Relaxed structures: Si6C5Ge

In Si6C5Ge, every Si atom was replaced by Sn or Pb. Each began in the structure of Si6C5Ge, and the atoms and the lattice relaxed within its symmetry.

Si6C5Ge (P31m), relaxed in PBE+D3(BJ) (GPAW):
{"group": "P31m", "cell": {"a": 5.556, "c": 5.278}, "sites": [["C", "2b", "1/3", "2/3", 0.6241], ["C", "3c", 0, 0.6505, 0.1238], ["Ge", "1a", 0, 0, 0.6292], ["Si", "1a", 0, 0, 0.0611], ["Si", "2b", "1/3", "2/3", 0.9906], ["Si", "3c", 0, 0.6163, 0.4863]]}

Si6C5Ge (P31m), relaxed in LDA (SIESTA):
{"group": "P31m", "cell": {"a": 5.537, "c": 5.258}, "sites": [["C", "2b", "1/3", "2/3", 0.6237], ["C", "3c", 0, 0.6512, 0.1241], ["Ge", "1a", 0, 0, 0.6291], ["Si", "1a", 0, 0, 0.0602], ["Si", "2b", "1/3", "2/3", 0.9904], ["Si", "3c", 0, 0.6173, 0.4867]]}

Sn6C5Ge (P31m), relaxed in PBE (VASP):
{"group": "P31m", "cell": {"a": 6.437, "c": 6.091}, "sites": [["C", "2b", "1/3", "2/3", 0.6242], ["C", "3c", 0, 0.6529, 0.1242], ["Ge", "1a", 0, 0, 0.6277], ["Sn", "1a", 0, 0, 0.051], ["Sn", "2b", "1/3", "2/3", 0.9911], ["Sn", "3c", 0, 0.6249, 0.4893]]}

Sn6C5Ge (P31m), relaxed in LDA (SIESTA):
{"group": "P31m", "cell": {"a": 6.352, "c": 6.022}, "sites": [["C", "2b", "1/3", "2/3", 0.6246], ["C", "3c", 0, 0.6535, 0.1244], ["Ge", "1a", 0, 0, 0.6279], ["Sn", "1a", 0, 0, 0.0495], ["Sn", "2b", "1/3", "2/3", 0.991], ["Sn", "3c", 0, 0.6254, 0.4894]]}

Pb6C5Ge (P31m), relaxed in PBE (VASP):
{"group": "P31m", "cell": {"a": 6.764, "c": 6.392}, "sites": [["C", "2b", "1/3", "2/3", 0.6235], ["C", "3c", 0, 0.6539, 0.1243], ["Ge", "1a", 0, 0, 0.627], ["Pb", "1a", 0, 0, 0.0486], ["Pb", "2b", "1/3", "2/3", 0.9919], ["Pb", "3c", 0, 0.6269, 0.4903]]}

Pb6C5Ge (P31m), relaxed in PBE+D3(BJ) (GPAW):
{"group": "P31m", "cell": {"a": 6.675, "c": 6.317}, "sites": [["C", "2b", "1/3", "2/3", 0.6241], ["C", "3c", 0, 0.6538, 0.1242], ["Ge", "1a", 0, 0, 0.6278], ["Pb", "1a", 0, 0, 0.0488], ["Pb", "2b", "1/3", "2/3", 0.9914], ["Pb", "3c", 0, 0.627, 0.49]]}

Pb6C5Ge (P31m), relaxed in LDA (SIESTA):
{"group": "P31m", "cell": {"a": 6.654, "c": 6.305}, "sites": [["C", "2b", "1/3", "2/3", 0.6243], ["C", "3c", 0, 0.6543, 0.1246], ["Ge", "1a", 0, 0, 0.6271], ["Pb", "1a", 0, 0, 0.0466], ["Pb", "2b", "1/3", "2/3", 0.9916], ["Pb", "3c", 0, 0.6276, 0.4903]]}
